Relaxed structures: Ge15Si

The amount of P in Ge15Si was varied, by putting it in place of one Ge atom (site 7 of 15) in cells of 32 and 16 atoms. In each cell the atoms and the lattice relaxed.

P substituting for Ge (site 7 of 15) in Ge15Si (Pm), 3.33% P, relaxed in PBE (GPAW):
32
Lattice="7.0458 4.0702 -0.0012 -7.0458 4.0702 0.0012 -0.0021 4.0702 13.2172" pbc="T T T"
Ge 3.503 6.105 1.25
Ge 0.002 4.096 1.258
Ge -3.514 6.105 1.269
Ge 0.002 8.114 1.258
Ge -1.171 2.035 2.05
Ge -4.699 4.076 2.065
Ge 2.347 4.064 2.064
Ge -1.179 6.105 2.145
Si 5.873 6.105 4.534
Ge 2.347 4.07 4.563
Si -1.177 6.105 4.613
Ge 2.347 8.14 4.563
Ge 3.562 6.105 5.324
Ge -0.031 4.055 5.352
Ge -3.506 6.105 5.371
Ge -0.031 8.155 5.352
Ge -0.008 4.071 7.849
Ge 3.533 6.105 7.798
Ge -0.008 8.139 7.849
Ge -3.515 6.105 7.862
Ge -2.354 4.06 8.644
Ge 1.187 6.105 8.622
Ge -2.354 8.151 8.644
Ge -5.873 6.105 8.692
Ge 1.2 6.105 11.13
Ge 4.682 8.115 11.133
Ge -2.363 8.165 11.135
P 1.17 10.175 11.162
Ge 0.001 4.059 11.973
Ge -3.532 6.105 11.969
Ge 3.526 6.105 12.007
Ge 0.001 8.151 11.973

P substituting for Ge (site 7 of 15) in Ge15Si (Pm), 6.67% P, relaxed in PBE (GPAW):
16
Lattice="0 4.0857 0 7.021 0 0.004 -0.0076 0 -13.1672" pbc="T T T"
Ge 0.006 0 -11.954
Ge 3.492 2.043 -11.919
Ge 2.334 0 -11.11
Ge 5.855 2.043 -11.098
Ge 2.333 0 -8.613
Si 5.853 2.043 -8.604
Ge 6.986 0 -7.803
Ge 3.528 2.043 -7.831
Ge 3.514 2.043 -5.351
Ge 7.008 0 -5.295
Ge 4.654 0 -4.552
Ge 1.172 2.043 -4.494
Ge 4.652 0 -2.081
P 1.183 2.043 -2.061
Ge 0.036 0 -1.301
Ge 3.501 2.043 -1.239
